Co2Mn2O7 (Fdd2)

The starting structure is that of Cu2V2O7 (Fdd2), with Cu replaced by Co, and V replaced by Mn.

VASP relaxed the atoms and the lattice in PBE+U, with PBE PAW potentials (O, Mn_pv, Co), a 520 eV cutoff, Gaussian smearing of 0.05 eV, U = 3.9 eV on Mn d, U = 3.32 eV on Co d and 4×4×4 k-points along the computed cell's own vectors. r2SCAN was run once at that geometry, with no U, from the same starting spins. The spins are collinear and spin–orbit coupling is left out, so no moment has an orbital part. An atom's moment is the part within a sphere round it, so the atoms' moments needn't add up to the cell's. In a test, such moments on V to Ni lay typically 0.2 to 0.4 μB from measured ordered moments. In a test, a search of spin orders like the one below ended with antiparallel spins for three in four known antiferromagnets, and with parallel ones for seven in eight ferromagnets.

Computing times, on virtual CPUs of a shared Intel Xeon server
Method | k-points | Work | Runs | Total CPU time
PBE+U (VASP) | 4×4×4 | 1 cell of 22 atoms, relaxed | 26 | 22 h
r2SCAN (VASP) | 4×4×4 | 1 cell of 22 atoms, fixed geometry | 1 | 1.8 h
A total includes any relaxation, mostly from another method's geometry, and further runs for band edges, spin states, other properties or references, whose cells and meshes can differ.

A machine-learned potential finds that the relaxed structure, once disturbed, distorts and gains about 64 meV per atom or more. The PBE+U formation energy is against the pure elements, each relaxed by the same method but with no U on Mn or Co. It includes the fitted corrections of Wang et al. (2021) that the Materials Project uses: −0.687 eV for each O, −1.668 eV for each Mn and −1.638 eV for each Co. In a test on known compounds, such values lay typically 0.05 eV per atom from measured enthalpies, and over 0.18 in one case of ten. It doesn't show whether the crystal is stable against other compounds.

Property | Method and value
Net spin moment of the 22-atom cell | PBE+U gives 4.00 μB, r2SCAN gives 4.01 μB
Formation energy | PBE+U gives −1.318 eV/atom
Volume | PBE+U gives 12.71 Å³ per atom

In PBE+U the state given has antiparallel spins that don't cancel, and a gap at the computed k-points. Its spins started with sizes of 5 μB on Mn and 4 μB on Co. The crystal was first relaxed from a start with parallel spins, and two other patterns of signs were then tried at that geometry. The lower lay 27 meV per atom of Co or Mn below the first state, so it was relaxed in its turn and is the one given. The first had parallel spins, with a net moment of 20.00 μB for this cell. An order that wasn't tried may lie lower. The relaxation kept the symmetry of the atoms and their starting spins. Any distortions of under 0.02 Å were then averaged out.

The crystal is orthorhombic (Fdd2). Its 22-atom cell in JSON:
{"lattice_angstrom": [[4.3293, 0.0, 3.3125], [4.3293, 0.0, -3.3125], [0.0, 9.7469, 3.3125]], "species": ["O", "O", "O", "O", "O", "O", "O", "O", "O", "O", "O", "O", "O", "O", "Mn", "Mn", "Mn", "Mn", "Co", "Co", "Co", "Co"], "fractional": [[0.6222, 0.8778, 0.5], [0.3722, 0.6278, 0.0], [0.2728, 0.3632, 0.6806], [0.3173, 0.0466, 0.3194], [0.8868, 0.9772, 0.1806], [0.2034, 0.9327, 0.8194], [0.7819, 0.0932, 0.7182], [0.6249, 0.5, 0.2818], [0.509, 0.0786, 0.9994], [0.9208, 0.4916, 0.0006], [0.1714, 0.741, 0.4994], [0.7584, 0.3292, 0.5006], [0.75, 0.6251, 0.7818], [0.1568, 0.4681, 0.2182], [0.6047, 0.1874, 0.6041], [0.4166, 0.7912, 0.3959], [0.0626, 0.6453, 0.1041], [0.4588, 0.8334, 0.8959], [0.0515, 0.7249, 0.6881], [0.9632, 0.2604, 0.3119], [0.5251, 0.1985, 0.1881], [0.9896, 0.2868, 0.8119]]}

Spin moments in μB, in the same order of atoms:
PBE+U: 0.10 0.10 0.06 0.06 0.06 0.06 0.10 0.10 0.10 0.10 0.10 0.10 0.10 0.10 −2.02 −2.02 −2.02 −2.02 2.69 2.69 2.69 2.69
r2SCAN: 0.03 0.03 0.06 0.06 0.06 0.06 0.10 0.10 0.06 0.06 0.06 0.06 0.10 0.10 −1.85 −1.85 −1.85 −1.85 2.64 2.64 2.64 2.64